Relaxed structures: Sn2GeSiO8

In Sn2GeSiO8, one Sn atom in 8 (site 2 of 2) was replaced by In or Bi. All runs used one cell of 48 atoms, in which the atoms and the lattice relaxed.

In substituting for Sn (site 2 of 2) in Sn2GeSiO8 (Pmmm), 1 in 8, relaxed in PBE (VASP):
{"group": "Fmmm", "cell": {"a": 12.147, "b": 12.873, "c": 13.223}, "sites": [["Ge", "16n", 0.1242, 0, 0.2495], ["In", "4b", 0, 0, 0.5], ["O", "8i", 0, 0, 0.1554], ["O", "8i", 0, 0, 0.3373], ["O", "16j", 0.25, 0.25, 0.088], ["O", "16m", 0, 0.2498, 0.0875], ["O", "16n", 0.2496, 0, 0.3418], ["O", "16o", 0.1254, 0.1099, 0], ["O", "16o", 0.1283, 0.1128, 0.5], ["O", "32p", 0.1251, 0.146, 0.2486], ["Si", "16o", 0.1257, 0.2493, 0.5], ["Sn", "4a", 0, 0, 0], ["Sn", "8c", 0, 0.25, 0.25], ["Sn", "8f", 0.25, 0.25, 0.25], ["Sn", "8g", 0.2484, 0, 0.5]]}

Bi substituting for Sn (site 2 of 2) in Sn2GeSiO8 (Pmmm), 1 in 8, spin-polarized, relaxed in PBE (VASP):
{"group": "Fmmm", "cell": {"a": 12.214, "b": 12.92, "c": 13.25}, "sites": [["Bi", "4b", 0, 0, 0.5], ["Ge", "16n", 0.1255, 0, 0.2464], ["O", "8i", 0, 0, 0.1546], ["O", "8i", 0, 0, 0.3341], ["O", "16j", 0.25, 0.25, 0.088], ["O", "16m", 0, 0.2492, 0.4126], ["O", "16n", 0.2493, 0, 0.3421], ["O", "16o", 0.1246, 0.1091, 0], ["O", "16o", 0.1322, 0.1136, 0.5], ["O", "32p", 0.1251, 0.1458, 0.2486], ["Si", "16o", 0.126, 0.2482, 0], ["Sn", "4a", 0, 0, 0], ["Sn", "8c", 0, 0.25, 0.25], ["Sn", "8f", 0.25, 0.25, 0.25], ["Sn", "8g", 0.2482, 0, 0]]}
